Relaxed structures: Ta3Sb

One point defect at a time was put into Ta3Sb: Ta vacancy; O interstitial; H interstitial. The perfect cell has 32 atoms. Its lattice was held, and the atoms relaxed.

A neutral Ta vacancy in Ta3Sb (Pm-3n), 32-atom cell, relaxed in PBE (VASP):
{"group": "I-4m2", "cell": {"a": 10.598, "c": 10.598}, "sites": [["Sb", "8i", 0, 0.2519, 0.3723], ["Sb", "8i", 0, 0.2548, 0.8694], ["Ta", "2a", 0, 0, 0], ["Ta", "2b", 0, 0, 0.5], ["Ta", "2c", 0, 0.5, 0.25], ["Ta", "4e", 0, 0, 0.2497], ["Ta", "4f", 0, 0.5, 0.507], ["Ta", "16j", 0.1245, 0.2493, 0.1239], ["Ta", "16j", 0.125, 0.2459, 0.6196]]}

A neutral O interstitial in Ta3Sb (Pm-3n), 32-atom cell, relaxed in PBE (VASP):
{"group": "I-4m2", "cell": {"a": 10.598, "c": 10.598}, "sites": [["O", "2d", 0, 0.5, 0.75], ["Sb", "8i", 0, 0.2436, 0.6241], ["Sb", "8i", 0, 0.2474, 0.132], ["Ta", "8g", 0.2478, 0.2478, 0], ["Ta", "8h", 0.2481, 0.2519, 0.75], ["Ta", "8i", 0, 0.1242, 0.8763], ["Ta", "8i", 0, 0.1251, 0.3757], ["Ta", "8i", 0, 0.3718, 0.8946], ["Ta", "8i", 0, 0.3756, 0.3756]]}

A neutral H interstitial in Ta3Sb (Pm-3n), 32-atom cell, relaxed in PBE (VASP):
{"group": "I-4m2", "cell": {"a": 10.598, "c": 10.598}, "sites": [["H", "2b", 0, 0, 0.5], ["Sb", "8i", 0, 0.2506, 0.8769], ["Sb", "8i", 0, 0.2516, 0.3745], ["Ta", "8g", 0.2491, 0.2491, 0.5], ["Ta", "8h", 0.2496, 0.2504, 0.75], ["Ta", "8i", 0, 0.1249, 0.125], ["Ta", "8i", 0, 0.1271, 0.6304], ["Ta", "8i", 0, 0.3751, 0.1252], ["Ta", "8i", 0, 0.3754, 0.6255]]}
